Relaxed structures: SnGeSi2O8

One point defect at a time was put into SnGeSi2O8: O vacancy (next to 1 Ge, 1 Si and 1 Sn); Si vacancy; Ge-on-Si antisite. The perfect cell has 36 atoms. Its lattice was held, and the atoms relaxed.

A neutral O vacancy (next to 1 Ge, 1 Si and 1 Sn) in SnGeSi2O8 (C2/m), 36-atom cell, relaxed in PBEsol (VASP):
35
Lattice="-4.326 -2.8799 4.3564 4.4309 -2.8799 4.4613 0.0525 5.7598 4.4089" pbc="T T T"
Si -2.153 -1.439 2.183
Si 2.049 -1.473 2.383
O -1.329 0.003 2.921
O 0.986 1.49 3.508
O 0.879 -1.597 3.574
Ge 0.055 2.885 4.372
Sn 0.008 -0.027 4.471
O -0.844 1.559 5.329
O -0.855 4.23 5.313
O -0.889 -1.583 5.362
O 3.543 -1.341 5.383
O -2.908 0.006 5.696
O 1.525 2.97 5.698
O 1.484 -2.892 5.797
O -2.897 -2.962 5.855
O 1.487 -0.025 5.872
Si -2.109 -1.457 6.604
Si 2.318 1.412 6.59
Si -2.126 1.455 6.571
Si 2.261 -1.44 6.662
O -1.307 0.011 7.29
O 3.148 2.967 7.27
O -1.306 -2.961 7.439
O 3.121 -0.018 7.483
O -1.334 2.861 7.463
O -3.397 1.359 7.806
O 1.142 1.538 7.791
O 1.054 -4.215 7.928
O 0.986 -1.449 7.92
Sn 0.102 -5.744 8.811
Ge 0.143 -2.842 8.809
Sn 0.015 0.178 8.885
Ge 0.047 2.734 8.883
O -0.81 -1.508 9.693
O 1.502 0.021 10.32

A neutral Si vacancy in SnGeSi2O8 (C2/m), 36-atom cell, spin-polarized, relaxed in PBEsol (VASP):
{"group": "P-1", "cell": {"a": 6.781, "b": 6.916, "c": 7.254, "alpha": 86.21, "beta": 87.21, "gamma": 79.48}, "sites": [["Ge", "1e", 0.5, 0.5, 0], ["Ge", "2i", 0.1737, 0.1608, 0.6649], ["O", "2i", 0.0526, 0.751, 0.8546], ["O", "2i", 0.0645, 0.2752, 0.4435], ["O", "2i", 0.0849, 0.8691, 0.2451], ["O", "2i", 0.126, 0.4326, 0.7196], ["O", "2i", 0.2278, 0.9104, 0.5567], ["O", "2i", 0.2514, 0.4631, 0.0722], ["O", "2i", 0.2649, 0.0595, 0.8932], ["O", "2i", 0.2933, 0.609, 0.4376], ["O", "2i", 0.3768, 0.0653, 0.2194], ["O", "2i", 0.4055, 0.6173, 0.7682], ["O", "2i", 0.4223, 0.2055, 0.5722], ["O", "2i", 0.4406, 0.7651, 0.1017], ["Si", "1d", 0.5, 0, 0], ["Si", "2i", 0.1785, 0.6691, 0.6582], ["Si", "2i", 0.3355, 0.8363, 0.3301], ["Sn", "1a", 0, 0, 0], ["Sn", "2i", 0.3174, 0.3426, 0.3224]]}

A neutral Ge-on-Si antisite in SnGeSi2O8 (C2/m), 36-atom cell, relaxed in PBEsol (VASP):
36
Lattice="-4.326 -2.8799 4.3564 4.4309 -2.8799 4.4613 0.0525 5.7598 4.4089" pbc="T T T"
Sn 0 0 0
Si -2.163 -1.44 2.178
Ge 2.215 -1.44 2.231
O -1.339 -0.004 2.891
O 0.923 -1.528 3.539
O 0.947 1.536 3.493
Ge 0.052 -2.88 4.409
Sn 0.025 0.013 4.432
Ge 0.043 2.875 4.401
O -0.869 -1.532 5.334
O -0.885 1.545 5.326
O -0.844 4.219 5.337
O 3.499 -1.344 5.351
O -2.916 0.013 5.716
O 1.452 2.803 5.736
O 1.474 -2.886 5.753
O -2.957 -2.797 5.856
O 1.446 -0.013 5.919
Si 2.271 -1.454 6.627
Si -2.116 -1.407 6.596
Si 2.273 1.407 6.631
Si -2.114 1.454 6.6
O -1.289 0.013 7.308
O 3.115 2.797 7.371
O -1.295 -2.803 7.491
O 3.073 -0.013 7.51
O -1.317 2.886 7.473
O 1.002 -4.219 7.889
O 1.043 -1.545 7.901
O -3.341 1.344 7.875
O 1.026 1.532 7.892
Ge 0.114 -2.875 8.825
Sn 0.133 -0.013 8.795
O -0.79 -1.536 9.733
O -0.766 1.528 9.687
O 1.496 0.004 10.336
